Monoclinic Mg2Cd6Se4Te3S from first principles

Mg2Cd6Se4Te3S was built from MgCd3Se2Te2 (Pm; itself made from CdSe by substitution) by replacing 25% of the Te by S in an ordered pattern.

Method
GPAW relaxed the cell in PBEsol, with GPAW's PBE PAW data sets, plane waves to 550 eV, Gaussian smearing of 0.02 eV. That geometry also served for the hybrid HSE06@PBE (GPAW).

Computing times, on virtual CPUs of a shared server
Method | k-points | One run
PBEsol (GPAW) | 4×4×4 | 3.1 min on 8 CPUs
LAK (VASP) | 4×4×4 | not given
HSE06@PBE (GPAW) | 2×2×2 | 3.6 min on 4 CPUs
One run is the wall time to compute the 16-atom cell from scratch, at fixed geometry with those k-points, plus any analysis of its bands, orbitals and charges, which differs between methods.

Spin-orbit coupling is left out of the properties listed below, though the crystal holds Te. The formation energy's elemental references include the S8 molecule.

Structure
The crystal is monoclinic (Cm). Its primitive cell in extended XYZ format, in Å:
16
Lattice="-7.1224 -4.3583 -0.0024 7.1224 -4.3583 0.0024 0.0025 4.3583 7.5547" pbc="T T T"
Mg 0.038 0 1.041
Mg -0.221 -4.358 1.298
Se -2.685 -2.167 5.061
Se 4.437 -2.192 5.064
Se 4.59 -4.358 1.233
Se -2.769 -4.358 1.223
Cd -3.668 0 6.268
Cd 3.646 0 6.317
Cd -0.04 -2.285 5.114
Cd -0.04 2.285 5.114
Cd -3.437 -2.135 2.518
Cd 3.685 -2.223 2.521
S 0.88 -4.358 6.287
Te 0.883 0 6.363
Te 0.897 -6.535 2.508
Te 0.897 -2.182 2.508

Stability
At 0 K, the machine-learned potential MACE-MPA-0+D3(BJ) finds no imaginary vibration at the zone centre. Its PBEsol energy of mixing from MgCd3Se2Te2 and MgCd3Se2S2 in the Pm structure is +8 meV/atom.

Properties
Property | Method and value
Band gap (eV) | PBEsol gives 0.69, HSE06@PBE gives 1.55
Formation energy (eV/atom) | PBEsol gives −0.620
Volume per atom (Å³) | PBEsol gives 29.31

In PBEsol the gap is direct in this ordered cell; the valence edge is mainly Te p and Se p; the conduction edge is mainly Cd s and Se s. Local-orbital PBE in the program CP2K has no result, as its relaxation didn't settle in 14 steps.